Relaxed structures: ScAlN2

In ScAlN2, every Al atom was replaced by B, Ga or In. Each began in the structure of ScAlN2, and the atoms and the lattice relaxed within its symmetry.

ScGaN2 (Pna21), relaxed in PBE (Quantum ESPRESSO):
{"group": "Pna2_1", "cell": {"a": 5.855, "b": 6.829, "c": 5.226}, "sites": [["Ga", "4a", 0.0785, 0.1266, 0.989], ["N", "4a", 0.0656, 0.1153, 0.3666], ["N", "4a", 0.0926, 0.6332, 0.387], ["Sc", "4a", 0.0926, 0.6244, 0.9795]]}

ScGaN2 (Pna21), held on the lattice of ScAlN2, relaxed in PBE (Quantum ESPRESSO):
{"group": "Pna2_1", "cell": {"a": 5.78, "b": 6.782, "c": 5.03}, "sites": [["Ga", "4a", 0.0786, 0.1277, 0.9853], ["N", "4a", 0.0633, 0.1145, 0.3716], ["N", "4a", 0.0921, 0.6331, 0.392], ["Sc", "4a", 0.0931, 0.6245, 0.973]]}
